Relaxed structures: FeSb2O6

In FeSb2O6, every Fe atom was replaced by Cr or Mn. Each began in the structure of FeSb2O6, and the atoms and the lattice relaxed within its symmetry.

FeSb2O6 (P42/mnm), spin-polarized, relaxed in r2SCAN (VASP):
{"group": "P4_2/mnm", "cell": {"a": 4.683, "c": 9.414}, "sites": [["Fe", "2a", 0, 0, 0], ["O", "4f", 0.1904, 0.8096, 0.5], ["O", "8j", 0.1977, 0.8023, 0.1716], ["Sb", "4e", 0, 0, 0.3325]]}

FeSb2O6 (P42/mnm), spin-polarized, relaxed in PBEsol (VASP):
{"group": "P4_2/mnm", "cell": {"a": 4.695, "c": 9.447}, "sites": [["Fe", "2a", 0, 0, 0], ["O", "4f", 0.1933, 0.8067, 0.5], ["O", "8j", 0.1949, 0.8051, 0.1679], ["Sb", "4e", 0, 0, 0.3327]]}

CrSb2O6 (P42/mnm), spin-polarized, relaxed in PBEsol (VASP):
{"group": "P4_2/mnm", "cell": {"a": 4.686, "c": 9.493}, "sites": [["Cr", "2a", 0, 0, 0], ["O", "4f", 0.1987, 0.8013, 0.5], ["O", "8j", 0.1893, 0.8107, 0.1612], ["Sb", "4e", 0, 0, 0.3335]]}

MnSb2O6 (P42/mnm), spin-polarized, not the ground state, relaxed in r2SCAN (VASP):
{"group": "P4_2/mnm", "cell": {"a": 4.719, "c": 9.446}, "sites": [["Mn", "2a", 0, 0, 0], ["O", "4f", 0.187, 0.813, 0.5], ["O", "8j", 0.2008, 0.7992, 0.1755], ["Sb", "4e", 0, 0, 0.3324]]}

MnSb2O6 (P42/mnm), spin-polarized, not the ground state, relaxed in PBEsol (VASP):
{"group": "P4_2/mnm", "cell": {"a": 4.709, "c": 9.525}, "sites": [["Mn", "2a", 0, 0, 0], ["O", "4f", 0.1919, 0.8081, 0.5], ["O", "8j", 0.1974, 0.8026, 0.1715], ["Sb", "4e", 0, 0, 0.3328]]}
